Relaxed structures: PbSi5

In PbSi5, one Pb atom in 4 was replaced by Al or Sb. All runs used one cell of 24 atoms, in which the atoms and the lattice relaxed.

Al substituting for Pb in PbSi5 (P3m1), 1 in 4, relaxed in PBEsol (GPAW):
{"group": "P3m1", "cell": {"a": 7.887, "c": 9.903}, "sites": [["Al", "1a", 0, 0, 0.1808], ["Pb", "3d", 0.5051, 0.0101, 0.1691], ["Si", "1a", 0, 0, 0.429], ["Si", "1b", "1/3", "2/3", 0.0594], ["Si", "1b", "1/3", "2/3", 0.8233], ["Si", "1c", "2/3", "1/3", 0.5137], ["Si", "1c", "2/3", "1/3", 0.7533], ["Si", "3d", 0.1655, 0.3311, 0.5088], ["Si", "3d", 0.1666, 0.3332, 0.747], ["Si", "3d", 0.304, 0.152, 0.0601], ["Si", "3d", 0.3311, 0.1656, 0.8248], ["Si", "3d", 0.5001, 0.0002, 0.4371]]}

Sb substituting for Pb in PbSi5 (P3m1), 1 in 4, relaxed in PBEsol (GPAW):
{"group": "P3m1", "cell": {"a": 7.975, "c": 9.809}, "sites": [["Pb", "3d", 0.0062, 0.5031, 0.1741], ["Sb", "1a", 0, 0, 0.1638], ["Si", "1a", 0, 0, 0.4353], ["Si", "1b", "1/3", "2/3", 0.0529], ["Si", "1b", "1/3", "2/3", 0.8151], ["Si", "1c", "2/3", "1/3", 0.5136], ["Si", "1c", "2/3", "1/3", 0.7545], ["Si", "3d", 0.1656, 0.3312, 0.7482], ["Si", "3d", 0.1663, 0.3326, 0.5082], ["Si", "3d", 0.331, 0.1655, 0.8215], ["Si", "3d", 0.3362, 0.1681, 0.06], ["Si", "3d", 0.5003, 0.0006, 0.4429]]}
